Relaxed structures: BaH2

The crystal structure of BaH2 was changed from P63/mmc to rutile, Pnma or fluorite. The composition was held, and the atoms and the lattice relaxed within each structure's symmetry.

BaH2 (P63/mmc), unstable to distortion according to a learned potential, relaxed in r2SCAN (VASP):
{"group": "P6_3/mmc", "cell": {"a": 4.435, "c": 5.984}, "sites": [["Ba", "2c", "1/3", "2/3", 0.25], ["H", "2a", 0, 0, 0], ["H", "2d", "1/3", "2/3", 0.75]]}

BaH2 (P63/mmc), unstable to distortion according to a learned potential, relaxed in PBEsol (GPAW):
{"group": "P6_3/mmc", "cell": {"a": 4.393, "c": 5.818}, "sites": [["Ba", "2c", "1/3", "2/3", 0.25], ["H", "2a", 0, 0, 0], ["H", "2d", "1/3", "2/3", 0.75]]}

BaH2 (P63/mmc), unstable to distortion according to a learned potential, relaxed in PBE (ABINIT):
{"group": "P6_3/mmc", "cell": {"a": 4.438, "c": 6.021}, "sites": [["Ba", "2c", "1/3", "2/3", 0.25], ["H", "2a", 0, 0, 0], ["H", "2d", "1/3", "2/3", 0.75]]}

BaH2 (P42/mnm), unstable to distortion according to a learned potential, relaxed in r2SCAN (VASP):
{"group": "P4_2/mnm", "cell": {"a": 5.861, "c": 4.378}, "sites": [["Ba", "2a", 0, 0, 0], ["H", "4f", 0.183, 0.817, 0.5]]}

BaH2 (P42/mnm), unstable to distortion according to a learned potential, relaxed in PBEsol (GPAW):
{"group": "P4_2/mnm", "cell": {"a": 5.765, "c": 4.361}, "sites": [["Ba", "2a", 0, 0, 0], ["H", "4f", 0.1811, 0.8189, 0.5]]}

BaH2 (P42/mnm), unstable to distortion according to a learned potential, relaxed in PBE (ABINIT):
{"group": "P4_2/mnm", "cell": {"a": 5.9, "c": 4.352}, "sites": [["Ba", "2a", 0, 0, 0], ["H", "4f", 0.184, 0.816, 0.5]]}

BaH2 (Fm-3m), relaxed in r2SCAN (VASP):
{"group": "Fm-3m", "cell": {"a": 6.327}, "sites": [["Ba", "4a", 0, 0, 0], ["H", "8c", 0.25, 0.25, 0.25]]}
